Relaxed structures: TiWO5

Biaxial strain was applied to TiWO5 in the (001) plane. Positive strain is tensile. Indices refer to the conventional cell of the ordered crystal (Pmc21). The atoms and the rest of the lattice relaxed, so that the only stress is the imposed one.

TiWO5 (Pmc21), -2% biaxial strain in the (001) plane, relaxed in PBE (VASP):
{"group": "Pmc2_1", "cell": {"a": 3.422, "b": 5.462, "c": 12.012}, "sites": [["O", "2a", 0, 0.0528, 0.8877], ["O", "2a", 0, 0.4779, 0.113], ["O", "2b", 0.5, 0.1427, 0.7314], ["O", "2b", 0.5, 0.223, 0.497], ["O", "2b", 0.5, 0.3489, 0.2774], ["Ti", "2b", 0.5, 0.3994, 0.6361], ["W", "2b", 0.5, 0.0807, 0.3574]]}

TiWO5 (Pmc21), -1% biaxial strain in the (001) plane, relaxed in PBE (VASP):
{"group": "Pmc2_1", "cell": {"a": 3.457, "b": 5.517, "c": 11.957}, "sites": [["O", "2a", 0, 0.0446, 0.8868], ["O", "2a", 0, 0.4849, 0.1137], ["O", "2b", 0.5, 0.1462, 0.7331], ["O", "2b", 0.5, 0.2232, 0.4971], ["O", "2b", 0.5, 0.3452, 0.2754], ["Ti", "2b", 0.5, 0.3986, 0.6368], ["W", "2b", 0.5, 0.0819, 0.3572]]}

TiWO5 (Pmc21), +1% biaxial strain in the (001) plane, relaxed in PBE (VASP):
{"group": "Pmc2_1", "cell": {"a": 3.527, "b": 5.629, "c": 11.871}, "sites": [["O", "2a", 0, 0.0247, 0.8834], ["O", "2a", 0, 0.4978, 0.6167], ["O", "2b", 0.5, 0.1472, 0.7359], ["O", "2b", 0.5, 0.2234, 0.4972], ["O", "2b", 0.5, 0.3438, 0.2722], ["Ti", "2b", 0.5, 0.3935, 0.6386], ["W", "2b", 0.5, 0.088, 0.3559]]}

TiWO5 (Pmc21), +2% biaxial strain in the (001) plane, relaxed in PBE (VASP):
{"group": "Pmc2_1", "cell": {"a": 3.562, "b": 5.685, "c": 11.852}, "sites": [["O", "2a", 0, 0.0114, 0.8805], ["O", "2a", 0, 0.4862, 0.6192], ["O", "2b", 0.5, 0.143, 0.7369], ["O", "2b", 0.5, 0.2233, 0.4973], ["O", "2b", 0.5, 0.3481, 0.2713], ["Ti", "2b", 0.5, 0.3878, 0.64], ["W", "2b", 0.5, 0.0943, 0.3549]]}

TiWO5 (Pmc21), +2% biaxial strain in the (001) plane, other dimensions held, relaxed in PBE (VASP):
{"group": "Pmc2_1", "cell": {"a": 3.562, "b": 5.685, "c": 11.923}, "sites": [["O", "2a", 0, 0.0055, 0.8786], ["O", "2a", 0, 0.4802, 0.6212], ["O", "2b", 0.5, 0.1328, 0.735], ["O", "2b", 0.5, 0.2236, 0.497], ["O", "2b", 0.5, 0.3581, 0.2733], ["Ti", "2b", 0.5, 0.381, 0.6408], ["W", "2b", 0.5, 0.101, 0.3541]]}
